Crystal record: Zn6MnO8 (Fm-3m)

Zn6MnO8 was modelled from Ni6MnO8 (Fm-3m) by replacing Ni by Zn.

We optimised the atoms and lattice with plane-wave LDA in our DFT code, keeping the symmetry. For comparison we relaxed it with the machine-learned potential SevenNet-l3i5.

Computing times, on virtual CPUs of a shared Intel Xeon (Granite Rapids) server
Method | k-points | One run
LDA (our DFT code) | 7×7×7 | 2.2 min on 1 CPU
SevenNet-l3i5 | n/a | 1.4 s on 1 CPU
One run is the wall time to compute the 15-atom cell from scratch, at fixed geometry with those k-points, plus any analysis of its bands, orbitals and charges, which differs between methods.

The formation energy's elemental references include antiferromagnetic fcc Mn. The spins were started parallel, and another order may lie lower.

The crystal is cubic (Fm-3m). Its primitive cell in extended XYZ format, in Å:
15
Lattice="0 4.1847 4.1847 4.1847 0 4.1847 4.1847 4.1847 0" pbc="T T T"
O 4.185 4.185 6.483
O 4.185 6.483 4.185
O 4.185 1.886 4.185
O 1.886 4.185 4.185
O 6.483 4.185 4.185
O 4.185 4.185 1.886
O 2.092 2.092 2.092
O 6.277 6.277 6.277
Mn 0 0 0
Zn 2.092 2.092 0
Zn 2.092 0 2.092
Zn 2.092 4.185 2.092
Zn 0 2.092 2.092
Zn 4.185 2.092 2.092
Zn 2.092 2.092 4.185

Mn has 6 O at 1.89 Å; Zn has 6 O at 2.09 to 2.10 Å.

Property | Method and value
Band gap (eV) | LDA gives 1.07
Formation energy (eV/atom) | LDA gives −1.643
Spin moment per atom (μB) | LDA gives 0.20
Volume per atom (Å³) | LDA gives 9.77, SevenNet-l3i5 gives 10.64
Bulk modulus (GPa) | SevenNet-l3i5 gives 146
Harmonic-mean electron mass (m_e) | LDA gives 2.342
Harmonic-mean hole mass (m_e) | LDA gives 0.92

In LDA the conduction edge is mainly Mn d. In VASP, LDA gives a band gap of 0.95 eV.

At 0 K, SevenNet-l3i5 finds no imaginary vibration at the zone centre.